Crystal record: Cd5Hg2S6Se (R3m)

This crystal was modelled from Cd5Zn2S6Se (R3m; itself made from CdS by substitution) by replacing Zn by Hg.

We optimised the atoms and lattice with plane-wave r2SCAN in VASP, keeping the symmetry. For comparison we relaxed it with PBEsol (VASP) and the machine-learned potential PET-OMat-S+D3(BJ).

Computing times, on virtual CPUs of a shared Intel Xeon server
Method | k-points | One run
r2SCAN (VASP) | 7×7×7 | 5.5 min on 16 CPUs
PBEsol (VASP) | 7×7×7 | 2.6 min on 6 CPUs
PET-OMat-S+D3(BJ) | n/a | 1 s on 1 CPU
One run is the wall time to compute the 14-atom cell from scratch, at fixed geometry with those k-points, plus any analysis of its bands, orbitals and charges, which differs between methods.

Spin-orbit coupling is left out of the properties listed below, though the crystal holds Hg. The formation energy's elemental references include the S8 molecule.

Method | Band gap (eV) | Formation energy (eV/atom) | Volume per atom (Å³) | Bulk modulus (GPa)
r2SCAN | 0.37 | −0.621 | 26.13 | n/a
PBEsol | 0.00 | −0.486 | 25.49 | n/a
PET-OMat-S+D3(BJ) | n/a | −0.529 | 25.88 | 57

In r2SCAN the gap is direct; the valence edge is mainly Se p; the conduction edge is mainly Hg s, S s and Cd s. AK13 in the program VASP disagrees on the band gap, giving 1.19 eV.

At 0 K, PET-OMat-S+D3(BJ) finds no imaginary vibration in a supercell of 56 atoms.

data_Cd5Hg2S6Se
_symmetry_space_group_name_H-M 'R3m'
_symmetry_Int_Tables_number 160
_cell_length_a 4.197
_cell_length_b 4.197
_cell_length_c 71.948
_cell_angle_alpha 90
_cell_angle_beta 90
_cell_angle_gamma 120
loop_
_atom_site_label
_atom_site_fract_x
_atom_site_fract_y
_atom_site_fract_z
S1 0 0 0.0365
S2 0 0 0.75
S3 0 0 0.4635
S4 0 0 0.177
S5 0 0 0.6088
S6 0 0 0.3222
Hg1 0 0 0.0008
Hg2 0 0 0.5733
Se1 0 0 0.892
Cd1 0 0 0.7145
Cd2 0 0 0.428
Cd3 0 0 0.1416
Cd4 0 0 0.8551
Cd5 0 0 0.2867